TiNbMo3Al3 (Pmm2)

TiNbMo3Al3 was modelled from TiTaRu3Al3 (Pmm2; itself made from TiTaAl6 by substitution) by replacing Ta by Nb, then replacing Ru by Mo.

Structure relaxed by r2SCAN in the program VASP. Also run on that structure: BLYP (VASP). Relaxed separately: PBEsol (GPAW) and the machine-learned potential PET-OMat-S.

Computing times, on virtual CPUs of a shared Intel Xeon server
Method | k-points | One run
r2SCAN (VASP) | 9×12×4 | not given
PBEsol (GPAW) | 9×12×4 | 2.2 min on 8 CPUs
BLYP (VASP) | 9×12×4 | not given
PET-OMat-S | n/a | under 1 s on 1 CPU
One run is the wall time to compute the 8-atom cell from scratch, at fixed geometry with those k-points, plus any analysis of its bands, orbitals and charges, which differs between methods.

The density of states is a broadened average over interpolated bands, and can be 20% or more from the value at the Fermi level itself.

data_TiNbMo3Al3
_symmetry_space_group_name_H-M 'Pmm2'
_symmetry_Int_Tables_number 25
_cell_length_a 3.381
_cell_length_b 4.277
_cell_length_c 8.696
_cell_angle_alpha 90
_cell_angle_beta 90
_cell_angle_gamma 90
loop_
_atom_site_label
_atom_site_fract_x
_atom_site_fract_y
_atom_site_fract_z
Al1 0.5 0 0.747
Al2 0 0.5 0.242
Al3 0 0.5 0.7517
Ti1 0.5 0.5 0.5028
Mo1 0.5 0.5 0.9893
Mo2 0 0 0.5029
Mo3 0.5 0 0.2611
Nb1 0 0 0.0031

At 0 K, PET-OMat-S finds no imaginary vibration in a supercell of 64 atoms.

Property | r2SCAN | PBEsol | PET-OMat-S | BLYP
Formation energy (eV/atom) | −0.247 | −0.205 | −0.208 | n/a
Volume per atom (Å³) | 15.72 | 15.46 | 15.94 | n/a
Bulk modulus (GPa) | n/a | n/a | 161 | n/a
Density of states at E_F (states/eV per atom) | 0.62 | 0.68 | n/a | 0.70

It has no band gap in r2SCAN, and the states at the Fermi level are mainly Mo d and Ti d.